Relaxed structures: Ba2ZrO4

In Ba2ZrO4, one Ba atom in 10 was replaced by Ca, Sc or Ta. All runs used one cell of 35 atoms, in which the atoms and the lattice relaxed.

Ca substituting for Ba in Ba2ZrO4 (I4/mmm), 1 in 10, relaxed in r2SCAN:
35
Lattice="-4.1719 -8.359 -0.0139 8.3701 -4.1926 -0.0248 -2.1105 6.2926 6.7053" pbc="T T T"
Zr 0.001 -4.156 0.008
O 4.172 -2.095 -0.004
O 4.162 -6.277 0.084
O -2.074 -4.195 0.127
O 6.261 -4.163 0.072
O 0.002 -2.085 0.121
Ba 6.283 -2.063 1.947
Ba -2.083 -6.318 1.968
Ba 2.063 -6.296 1.968
Ba -2.097 -2.08 1.96
Ba 2.144 -2.083 1.972
O 4.158 -8.473 2.062
O 0.041 -8.358 2.144
O 0.106 -4.214 2.106
O 4.075 -4.166 2.102
O 0 0.116 2.103
O 1.913 -6.519 4.561
O -2.121 -2.092 4.57
O 2.347 -1.788 4.565
Ca 4.291 -0.152 4.555
O 2.158 2.079 4.586
O -2.378 2.328 4.592
Ba -0.071 -4.271 4.696
Ba -4.23 -4.15 4.703
Ba 4.219 -4.105 4.693
Ba 0.088 -0.005 4.708
O 2.087 -4.167 6.463
O -0.029 2.11 6.544
O 0.006 -2.09 6.597
O -2.085 0.029 6.633
O -4.2 -2.06 6.66
Zr -2.095 -2.074 6.66
Zr 2.121 -2.066 6.656
Zr 2.08 2.077 6.685
Zr 6.228 2.081 6.655

Ca substituting for Ba in Ba2ZrO4 (I4/mmm), 1 in 10, relaxed in PBEsol:
35
Lattice="-4.1508 -8.3169 -0.0143 8.3272 -4.1712 -0.0239 -2.0989 6.2609 6.6321" pbc="T T T"
Zr 0.001 -4.137 0.008
O 4.15 -2.084 -0.001
O 4.139 -6.248 0.086
O -2.065 -4.178 0.132
O 6.229 -4.14 0.076
O 0.008 -2.075 0.123
Ba -2.073 -6.288 1.942
Ba 2.052 -6.265 1.941
Ba -2.086 -2.069 1.932
Ba 2.136 -2.074 1.946
Ba 6.251 -2.051 1.922
O 4.131 -8.427 2.053
O 0.041 -8.316 2.126
O 0.107 -4.192 2.097
O 4.049 -4.141 2.093
O 0.002 0.121 2.095
O 1.911 -6.48 4.497
O -2.11 -2.083 4.506
O 2.338 -1.777 4.504
Ca 4.267 -0.158 4.503
O 2.143 2.078 4.521
O -2.372 2.317 4.529
Ba 4.199 -4.081 4.647
Ba -0.072 -4.254 4.651
Ba -4.213 -4.127 4.657
Ba 0.095 -0.01 4.662
O 2.077 -4.144 6.39
O 0.007 -2.083 6.525
O -0.028 2.098 6.465
Zr -2.084 -2.063 6.587
Zr 2.109 -2.058 6.586
O -4.176 -2.049 6.589
O -2.071 0.028 6.559
Zr 2.07 2.067 6.613
Zr 6.199 2.072 6.584

Ca substituting for Ba in Ba2ZrO4 (I4/mmm), 1 in 10, relaxed in r2SCAN+D3(BJ)-ATM:
35
Lattice="-4.1632 -8.3403 -0.0129 8.3513 -4.1826 -0.0246 -2.1056 6.2775 6.6875" pbc="T T T"
Zr 0 -4.147 0.008
O 4.163 -2.089 -0.004
O 4.154 -6.264 0.083
O -2.071 -4.183 0.122
O 6.247 -4.155 0.071
O 0.001 -2.081 0.118
Ba 6.268 -2.059 1.944
Ba -2.078 -6.302 1.965
Ba 2.058 -6.281 1.964
Ba -2.092 -2.075 1.957
Ba 2.138 -2.077 1.97
O 4.151 -8.45 2.062
O 0.039 -8.339 2.142
O 0.102 -4.203 2.106
O 4.073 -4.159 2.102
O 0 0.11 2.102
O 1.906 -6.502 4.544
O -2.116 -2.087 4.555
O 2.337 -1.792 4.55
Ca 4.281 -0.142 4.552
O 2.151 2.07 4.568
O -2.367 2.32 4.577
Ba -0.069 -4.26 4.683
Ba -4.222 -4.142 4.689
Ba 4.209 -4.096 4.678
Ba 0.086 -0.006 4.694
O 2.082 -4.157 6.446
O -0.028 2.106 6.527
O -4.19 -2.057 6.642
Zr -2.091 -2.069 6.644
O 0.005 -2.086 6.584
Zr 2.114 -2.062 6.639
O -2.082 0.026 6.617
Zr 6.214 2.077 6.638
Zr 2.077 2.072 6.667

Sc substituting for Ba in Ba2ZrO4 (I4/mmm), 1 in 10, relaxed in r2SCAN:
{"group": "I4", "cell": {"a": 9.355, "c": 13.27}, "sites": [["Ba", "2a", 0, 0, 0.8453], ["Ba", "8c", 0.0935, 0.2942, 0.3484], ["Ba", "8c", 0.1249, 0.3028, 0.0533], ["O", "2a", 0, 0, 0.038], ["O", "2a", 0, 0, 0.3719], ["O", "4b", 0, 0.5, 0.1689], ["O", "8c", 0.0756, 0.2233, 0.5454], ["O", "8c", 0.0934, 0.3288, 0.8583], ["O", "8c", 0.0961, 0.7956, 0.1931], ["O", "8c", 0.1069, 0.7943, 0.7231], ["Sc", "2a", 0, 0, 0.5236], ["Zr", "2a", 0, 0, 0.1883], ["Zr", "8c", 0.0938, 0.2963, 0.7021]]}

Sc substituting for Ba in Ba2ZrO4 (I4/mmm), 1 in 10, relaxed in PBEsol:
{"group": "I4", "cell": {"a": 9.309, "c": 13.099}, "sites": [["Ba", "2a", 0, 0, 0.1564], ["Ba", "8c", 0.0925, 0.7054, 0.6517], ["Ba", "8c", 0.1253, 0.6975, 0.9459], ["O", "2a", 0, 0, 0.6296], ["O", "2a", 0, 0, 0.9632], ["O", "4b", 0, 0.5, 0.3329], ["O", "8c", 0.0757, 0.7776, 0.4552], ["O", "8c", 0.0922, 0.6686, 0.1406], ["O", "8c", 0.0955, 0.2049, 0.8069], ["O", "8c", 0.1074, 0.2059, 0.2762], ["Sc", "2a", 0, 0, 0.4767], ["Zr", "2a", 0, 0, 0.8111], ["Zr", "8c", 0.0937, 0.7031, 0.2979]]}

Sc substituting for Ba in Ba2ZrO4 (I4/mmm), 1 in 10, relaxed in r2SCAN+D3(BJ)-ATM:
{"group": "I4", "cell": {"a": 9.332, "c": 13.229}, "sites": [["Ba", "2a", 0, 0, 0.4455], ["Ba", "8c", 0.0937, 0.2945, 0.9487], ["Ba", "8c", 0.1243, 0.3021, 0.6531], ["O", "2a", 0, 0, 0.6383], ["O", "2a", 0, 0, 0.9714], ["O", "4b", 0, 0.5, 0.2684], ["O", "8c", 0.0756, 0.2233, 0.1451], ["O", "8c", 0.093, 0.3288, 0.4585], ["O", "8c", 0.096, 0.7954, 0.7933], ["O", "8c", 0.107, 0.7944, 0.323], ["Sc", "2a", 0, 0, 0.1237], ["Zr", "2a", 0, 0, 0.7894], ["Zr", "8c", 0.0937, 0.2964, 0.3019]]}

Ta substituting for Ba in Ba2ZrO4 (I4/mmm), 1 in 10, spin-polarized, relaxed in r2SCAN:
{"group": "I4", "cell": {"a": 9.358, "c": 13.44}, "sites": [["Ba", "2a", 0, 0, 0.4482], ["Ba", "8c", 0.0963, 0.2975, 0.9494], ["Ba", "8c", 0.1242, 0.2971, 0.6511], ["O", "2a", 0, 0, 0.6397], ["O", "2a", 0, 0, 0.977], ["O", "4b", 0, 0.5, 0.2697], ["O", "8c", 0.0578, 0.2005, 0.1477], ["O", "8c", 0.0943, 0.7963, 0.7957], ["O", "8c", 0.0977, 0.3285, 0.4534], ["O", "8c", 0.1088, 0.7913, 0.3227], ["Ta", "2a", 0, 0, 0.1181], ["Zr", "2a", 0, 0, 0.7873], ["Zr", "8c", 0.0947, 0.2974, 0.3025]]}

Ta substituting for Ba in Ba2ZrO4 (I4/mmm), 1 in 10, spin-polarized, relaxed in PBEsol:
{"group": "I4", "cell": {"a": 9.303, "c": 13.238}, "sites": [["Ba", "2a", 0, 0, 0.4458], ["Ba", "8c", 0.0953, 0.2968, 0.9493], ["Ba", "8c", 0.1245, 0.2975, 0.6527], ["O", "2a", 0, 0, 0.6378], ["O", "2a", 0, 0, 0.9735], ["O", "4b", 0, 0.5, 0.2658], ["O", "8c", 0.0599, 0.2023, 0.147], ["O", "8c", 0.0926, 0.7944, 0.795], ["O", "8c", 0.0949, 0.3316, 0.456], ["O", "8c", 0.1096, 0.7915, 0.3236], ["Ta", "2a", 0, 0, 0.1172], ["Zr", "2a", 0, 0, 0.7886], ["Zr", "8c", 0.0942, 0.2981, 0.3029]]}

Ta substituting for Ba in Ba2ZrO4 (I4/mmm), 1 in 10, spin-polarized, relaxed in r2SCAN+D3(BJ)-ATM:
{"group": "I4", "cell": {"a": 9.339, "c": 13.37}, "sites": [["Ba", "2a", 0, 0, 0.4479], ["Ba", "8c", 0.0966, 0.2982, 0.95], ["Ba", "8c", 0.1234, 0.2962, 0.651], ["O", "2a", 0, 0, 0.6399], ["O", "2a", 0, 0, 0.976], ["O", "4b", 0, 0.5, 0.269], ["O", "8c", 0.0573, 0.201, 0.1469], ["O", "8c", 0.0938, 0.7961, 0.7965], ["O", "8c", 0.0966, 0.3286, 0.4541], ["O", "8c", 0.109, 0.7915, 0.3224], ["Ta", "2a", 0, 0, 0.1177], ["Zr", "2a", 0, 0, 0.7886], ["Zr", "8c", 0.0948, 0.2976, 0.3021]]}
